Relaxed structures: HfNb3O8

Biaxial strain was applied to HfNb3O8 in the (001) plane. Positive strain is tensile. Indices refer to the conventional cell of the ordered crystal (Pmmm). On the tetragonal axes of the simpler crystal in which Nb and Hf aren't told apart, (001) is of the type {110}. The atoms and the rest of the lattice relaxed, so that the only stress is the imposed one.

HfNb3O8 (Pmmm), unstable to distortion according to a learned potential, relaxed in PBE (SIESTA):
{"group": "Pmmm", "cell": {"a": 3.051, "b": 6.915, "c": 6.98}, "sites": [["Hf", "1a", 0, 0, 0], ["Nb", "1d", 0.5, 0, 0.5], ["Nb", "1f", 0.5, 0.5, 0], ["Nb", "1g", 0, 0.5, 0.5], ["O", "2o", 0.5, 0.2024, 0], ["O", "2p", 0.5, 0.2929, 0.5], ["O", "2q", 0, 0, 0.3004], ["O", "2r", 0, 0.5, 0.2064]]}

HfNb3O8 (Pmmm), -0.8% biaxial strain in the (001) plane, relaxed in r2SCAN (VASP):
{"group": "Pmmm", "cell": {"a": 2.996, "b": 6.81, "c": 6.968}, "sites": [["Hf", "1a", 0, 0, 0], ["Nb", "1d", 0.5, 0, 0.5], ["Nb", "1f", 0.5, 0.5, 0], ["Nb", "1g", 0, 0.5, 0.5], ["O", "2o", 0.5, 0.2034, 0], ["O", "2p", 0.5, 0.291, 0.5], ["O", "2q", 0, 0, 0.2964], ["O", "2r", 0, 0.5, 0.2097]]}

HfNb3O8 (Pmmm), -0.8% biaxial strain in the (001) plane, relaxed in PBEsol (VASP):
{"group": "Pmmm", "cell": {"a": 2.979, "b": 6.797, "c": 6.949}, "sites": [["Hf", "1a", 0, 0, 0], ["Nb", "1d", 0.5, 0, 0.5], ["Nb", "1f", 0.5, 0.5, 0], ["Nb", "1g", 0, 0.5, 0.5], ["O", "2o", 0.5, 0.2038, 0], ["O", "2p", 0.5, 0.2916, 0.5], ["O", "2q", 0, 0, 0.2976], ["O", "2r", 0, 0.5, 0.2087]]}

HfNb3O8 (Pmmm), -0.8% biaxial strain in the (001) plane, relaxed in PBE (SIESTA):
{"group": "Pmmm", "cell": {"a": 3.026, "b": 6.86, "c": 7.005}, "sites": [["Hf", "1a", 0, 0, 0], ["Nb", "1d", 0.5, 0, 0.5], ["Nb", "1f", 0.5, 0.5, 0], ["Nb", "1g", 0, 0.5, 0.5], ["O", "2o", 0.5, 0.2031, 0], ["O", "2p", 0.5, 0.2926, 0.5], ["O", "2q", 0, 0, 0.2991], ["O", "2r", 0, 0.5, 0.2076]]}

HfNb3O8 (Pmmm), +0.8% biaxial strain in the (001) plane, relaxed in r2SCAN (VASP):
{"group": "Pmmm", "cell": {"a": 3.045, "b": 6.913, "c": 6.92}, "sites": [["Hf", "1a", 0, 0, 0], ["Nb", "1d", 0.5, 0, 0.5], ["Nb", "1f", 0.5, 0.5, 0], ["Nb", "1g", 0, 0.5, 0.5], ["O", "2m", 0, 0.2992, 0], ["O", "2n", 0, 0.2071, 0.5], ["O", "2s", 0.5, 0, 0.2019], ["O", "2t", 0.5, 0.5, 0.2913]]}

HfNb3O8 (Pmmm), +0.8% biaxial strain in the (001) plane, relaxed in PBEsol (VASP):
{"group": "Pmmm", "cell": {"a": 3.028, "b": 6.893, "c": 6.906}, "sites": [["Hf", "1a", 0, 0, 0], ["Nb", "1d", 0.5, 0, 0.5], ["Nb", "1f", 0.5, 0.5, 0], ["Nb", "1g", 0, 0.5, 0.5], ["O", "2m", 0, 0.3006, 0], ["O", "2n", 0, 0.2063, 0.5], ["O", "2s", 0.5, 0, 0.2022], ["O", "2t", 0.5, 0.5, 0.2919]]}

HfNb3O8 (Pmmm), +0.8% biaxial strain in the (001) plane, relaxed in PBE (SIESTA):
{"group": "Pmmm", "cell": {"a": 3.075, "b": 6.953, "c": 6.971}, "sites": [["Hf", "1a", 0, 0, 0], ["Nb", "1d", 0.5, 0, 0.5], ["Nb", "1f", 0.5, 0.5, 0], ["Nb", "1g", 0, 0.5, 0.5], ["O", "2m", 0, 0.3018, 0], ["O", "2n", 0, 0.2052, 0.5], ["O", "2s", 0.5, 0, 0.2016], ["O", "2t", 0.5, 0.5, 0.2931]]}

HfNb3O8 (Pmmm), +1.6% biaxial strain in the (001) plane, relaxed in r2SCAN (VASP):
{"group": "Pmmm", "cell": {"a": 3.069, "b": 6.884, "c": 6.974}, "sites": [["Hf", "1a", 0, 0, 0], ["Nb", "1d", 0.5, 0, 0.5], ["Nb", "1f", 0.5, 0.5, 0], ["Nb", "1g", 0, 0.5, 0.5], ["O", "2m", 0, 0.3008, 0], ["O", "2n", 0, 0.2059, 0.5], ["O", "2s", 0.5, 0, 0.2009], ["O", "2t", 0.5, 0.5, 0.2915]]}

HfNb3O8 (Pmmm), +1.6% biaxial strain in the (001) plane, relaxed in PBEsol (VASP):
{"group": "Pmmm", "cell": {"a": 3.052, "b": 6.864, "c": 6.961}, "sites": [["Hf", "1a", 0, 0, 0], ["Nb", "1d", 0.5, 0, 0.5], ["Nb", "1f", 0.5, 0.5, 0], ["Nb", "1g", 0, 0.5, 0.5], ["O", "2m", 0, 0.3021, 0], ["O", "2n", 0, 0.2049, 0.5], ["O", "2s", 0.5, 0, 0.2013], ["O", "2t", 0.5, 0.5, 0.2923]]}

HfNb3O8 (Pmmm), +1.6% biaxial strain in the (001) plane, relaxed in PBE (SIESTA):
{"group": "Pmmm", "cell": {"a": 3.099, "b": 6.925, "c": 7.026}, "sites": [["Hf", "1a", 0, 0, 0], ["Nb", "1d", 0.5, 0, 0.5], ["Nb", "1f", 0.5, 0.5, 0], ["Nb", "1g", 0, 0.5, 0.5], ["O", "2m", 0, 0.3032, 0], ["O", "2n", 0, 0.2039, 0.5], ["O", "2s", 0.5, 0, 0.2007], ["O", "2t", 0.5, 0.5, 0.2936]]}

HfNb3O8 (Pmmm), +1.6% biaxial strain in the (001) plane, other dimensions held, relaxed in r2SCAN (VASP):
{"group": "Pmmm", "cell": {"a": 3.069, "b": 6.941, "c": 6.974}, "sites": [["Hf", "1a", 0, 0, 0], ["Nb", "1d", 0.5, 0, 0.5], ["Nb", "1f", 0.5, 0.5, 0], ["Nb", "1g", 0, 0.5, 0.5], ["O", "2m", 0, 0.3003, 0], ["O", "2n", 0, 0.2064, 0.5], ["O", "2s", 0.5, 0, 0.2009], ["O", "2t", 0.5, 0.5, 0.2916]]}

HfNb3O8 (Pmmm), +1.6% biaxial strain in the (001) plane, other dimensions held, relaxed in PBEsol (VASP):
{"group": "Pmmm", "cell": {"a": 3.052, "b": 6.922, "c": 6.961}, "sites": [["Hf", "1a", 0, 0, 0], ["Nb", "1d", 0.5, 0, 0.5], ["Nb", "1f", 0.5, 0.5, 0], ["Nb", "1g", 0, 0.5, 0.5], ["O", "2m", 0, 0.3017, 0], ["O", "2n", 0, 0.2054, 0.5], ["O", "2s", 0.5, 0, 0.2012], ["O", "2t", 0.5, 0.5, 0.2924]]}

HfNb3O8 (Pmmm), +1.6% biaxial strain in the (001) plane, other dimensions held, relaxed in PBE (SIESTA):
{"group": "Pmmm", "cell": {"a": 3.099, "b": 6.98, "c": 7.026}, "sites": [["Hf", "1a", 0, 0, 0], ["Nb", "1d", 0.5, 0, 0.5], ["Nb", "1f", 0.5, 0.5, 0], ["Nb", "1g", 0, 0.5, 0.5], ["O", "2m", 0, 0.3029, 0], ["O", "2n", 0, 0.2043, 0.5], ["O", "2s", 0.5, 0, 0.2006], ["O", "2t", 0.5, 0.5, 0.2938]]}
